In2Al3As3P2 (Imm2)

This crystal was modelled from In2Al3P5 (Imm2; itself made from AlP by substitution) by replacing 60% of the P by As in an ordered pattern.

How was it computed?
The geometry is from PBEsol (420 eV cutoff) under symmetry constraints. Single-point runs followed with the hybrid HSEsol. Values from the machine-learned potential MACE-MPA-0 follow a separate relaxation.

Computing times, on virtual CPUs of a shared Intel Xeon (Granite Rapids) server
Method | k-points | One run
PBEsol | 7×7×7 | 5.3 min on 1 CPU
r2SCAN | 7×7×7 | 6.9 min on 1 CPU
HSEsol | 4×4×4 | 7.7 min on 2 CPUs
MACE-MPA-0 | n/a | under 1 s on 1 CPU
One run is the wall time to compute the 10-atom cell from scratch, at fixed geometry with those k-points, plus any analysis of its bands, orbitals and charges, which differs between methods.

The formation energy's elemental references include orthorhombic P.

Where are the atoms?
The crystal is orthorhombic (Imm2). Its primitive cell in extended XYZ format, in Å:
10
Lattice="0 0 4.0559 -5.7366 0 0 -2.8683 -10.1943 -2.028" pbc="T T T"
Al -5.784 -8.274 0
Al -5.676 0 0
Al -2.915 -1.92 2.028
P -7.081 -8.319 2.028
P -4.212 -1.875 0
As -1.361 0 2.028
As -1.577 -3.96 2.028
As -4.445 -6.234 0
In -5.704 -3.939 0
In -2.836 -6.255 2.028

What is known of its stability?
At 0 K, MACE-MPA-0 finds no imaginary vibration in a supercell of 80 atoms.

What does the calculation predict?
Property | Method and value
Band gap (eV) | PBEsol gives 0.88, HSEsol gives 1.51
Formation energy (eV/atom) | PBEsol gives −0.364, MACE-MPA-0 gives −0.406
Volume per atom (Å³) | PBEsol gives 23.72, MACE-MPA-0 gives 24.33
Bulk modulus (GPa) | MACE-MPA-0 gives 75
Harmonic-mean electron mass (m_e) | PBEsol gives 0.331
Harmonic-mean hole mass (m_e) | PBEsol gives 0.37

In PBEsol the gap is direct; the valence edge is mainly As p.